Relaxed structures: W3AlC2

The amount of In in W3AlC2 was varied, by putting it in place of one Al atom in cells of 36 and 24 atoms. In each cell the atoms and the lattice relaxed.

In substituting for Al in W3AlC2 (P63/mmc), 16.7% In, relaxed in LDA (VASP):
{"group": "P-62m", "cell": {"a": 5.264, "c": 18.455}, "sites": [["Al", "1b", 0, 0, 0.5], ["Al", "2c", "1/3", "2/3", 0], ["Al", "2d", "1/3", "2/3", 0.5], ["C", "6i", 0, 0.322, 0.1821], ["C", "6i", 0, 0.6583, 0.3207], ["In", "1a", 0, 0, 0], ["W", "2e", 0, 0, 0.2568], ["W", "4h", "1/3", "2/3", 0.2483], ["W", "6i", 0, 0.3297, 0.3827], ["W", "6i", 0, 0.6559, 0.1213]]}

In substituting for Al in W3AlC2 (P63/mmc), 25% In, relaxed in LDA (VASP):
{"group": "P-6m2", "cell": {"a": 3.042, "c": 36.997}, "sites": [["Al", "1b", 0, 0, 0.5], ["Al", "2g", 0, 0, 0.2524], ["C", "2h", "1/3", "2/3", 0.163], ["C", "2h", "1/3", "2/3", 0.3416], ["C", "2i", "2/3", "1/3", 0.0939], ["C", "2i", "2/3", "1/3", 0.4108], ["In", "1a", 0, 0, 0], ["W", "2g", 0, 0, 0.1283], ["W", "2g", 0, 0, 0.3762], ["W", "2h", "1/3", "2/3", 0.0641], ["W", "2h", "1/3", "2/3", 0.4414], ["W", "2i", "2/3", "1/3", 0.194], ["W", "2i", "2/3", "1/3", 0.3111]]}
